Relaxed structures: InAl6P5As2

The amount of Ge in InAl6P5As2 was varied, by putting it in place of one P atom (site 2 of 5) in cells of 28 and 14 atoms. In each cell the atoms and the lattice relaxed.

Ge substituting for P (site 2 of 5) in InAl6P5As2 (Imm2), 10% Ge, spin-polarized, relaxed in PBEsol (VASP):
28
Lattice="-3.9439 3.9408 0 -3.9438 -3.9406 0 1.9719 1.9703 19.8465" pbc="T T T"
Al -3.944 0.018 0.091
Al -3.943 3.923 0.091
P -3.944 -1.97 1.42
P -3.944 1.97 1.453
Al -1.98 -1.969 2.772
Al -1.964 1.969 2.772
P -5.916 0 4.115
P -1.972 0 4.121
Al -3.947 0.003 5.457
Al -3.94 3.938 5.457
As -3.944 -1.97 6.902
As -3.944 1.97 6.908
Al -1.973 -1.959 8.346
Al -1.971 1.959 8.346
P -5.916 0 9.65
P -1.972 0 9.696
In -3.969 0.001 11.243
In -3.919 3.94 11.243
As -3.944 1.97 12.936
As 0 1.97 12.935
Al -1.972 -1.928 14.391
Al -1.972 1.928 14.391
P -1.972 0 15.805
Ge -1.972 3.941 15.781
Al -3.919 0 17.245
Al -0.024 0 17.245
P -3.944 1.97 18.597
P 0 1.97 18.598

Ge substituting for P (site 2 of 5) in InAl6P5As2 (Imm2), 20% Ge, relaxed in PBEsol (VASP):
14
Lattice="0 -3.9223 0 -3.9554 0 0 1.9777 -1.9611 -20.1005" pbc="T T T"
Al -1.978 -1.961 -19.946
P -1.978 -3.922 -18.593
Al 0 -3.922 -17.263
P 0 -1.961 -15.91
Al -1.978 -1.961 -14.577
As -1.978 -3.922 -13.124
Al 0 -3.922 -11.69
P 0 -1.961 -10.357
In -1.978 -1.961 -8.796
As -1.978 -3.922 -7.074
Al 0 -3.922 -5.639
Ge 0 -1.961 -4.068
Al -1.978 -1.961 -2.538
P -1.978 -3.922 -1.177
